Relaxed structures: RhO2

In RhO2, one O atom in 16 was replaced by N, F or Cl. All runs used one cell of 24 atoms, in which the atoms and the lattice relaxed.

N substituting for O in RhO2 (P42/mnm), 1 in 16, relaxed in PBE (VASP):
{"group": "Imm2", "cell": {"a": 6.421, "b": 12.43, "c": 6.398}, "sites": [["N", "2a", 0, 0, 0.6917], ["O", "2a", 0, 0, 0.3072], ["O", "2b", 0, 0.5, 0.3065], ["O", "2b", 0, 0.5, 0.6935], ["O", "4d", 0, 0.2492, 0.6953], ["O", "4d", 0, 0.2508, 0.307], ["O", "8e", 0.1926, 0.3755, 0.9995], ["O", "8e", 0.1935, 0.1258, 0.9996], ["Rh", "2a", 0, 0, 0.9849], ["Rh", "2b", 0, 0.5, 0.9991], ["Rh", "4d", 0, 0.1218, 0.5065], ["Rh", "4d", 0, 0.2506, 0.0013], ["Rh", "4d", 0, 0.3744, 0.5004]]}

F substituting for O in RhO2 (P42/mnm), 1 in 16, relaxed in PBE (VASP):
{"group": "Imm2", "cell": {"a": 6.397, "b": 12.472, "c": 6.466}, "sites": [["F", "2a", 0, 0, 0.3009], ["O", "2a", 0, 0, 0.687], ["O", "2b", 0, 0.5, 0.3075], ["O", "2b", 0, 0.5, 0.6954], ["O", "4d", 0, 0.2515, 0.6959], ["O", "4d", 0, 0.2516, 0.3092], ["O", "8e", 0.1929, 0.124, 0.999], ["O", "8e", 0.1935, 0.3741, 0.0006], ["Rh", "2a", 0, 0, 0.9799], ["Rh", "2b", 0, 0.5, 0.0016], ["Rh", "4d", 0, 0.1297, 0.5062], ["Rh", "4d", 0, 0.2494, 0.0025], ["Rh", "4d", 0, 0.3763, 0.5008]]}

Cl substituting for O in RhO2 (P42/mnm), 1 in 16, relaxed in PBE (VASP):
{"group": "Imm2", "cell": {"a": 6.396, "b": 12.573, "c": 6.618}, "sites": [["Cl", "2a", 0, 0, 0.2952], ["O", "2a", 0, 0, 0.6792], ["O", "2b", 0, 0.5, 0.3084], ["O", "2b", 0, 0.5, 0.6966], ["O", "4d", 0, 0.2526, 0.3124], ["O", "4d", 0, 0.2569, 0.7016], ["O", "8e", 0.1917, 0.3728, 0.0113], ["O", "8e", 0.1935, 0.1249, 0.9863], ["Rh", "2a", 0, 0, 0.9631], ["Rh", "2b", 0, 0.5, 0.0064], ["Rh", "4d", 0, 0.1346, 0.5113], ["Rh", "4d", 0, 0.2502, 0.0036], ["Rh", "4d", 0, 0.3777, 0.5016]]}
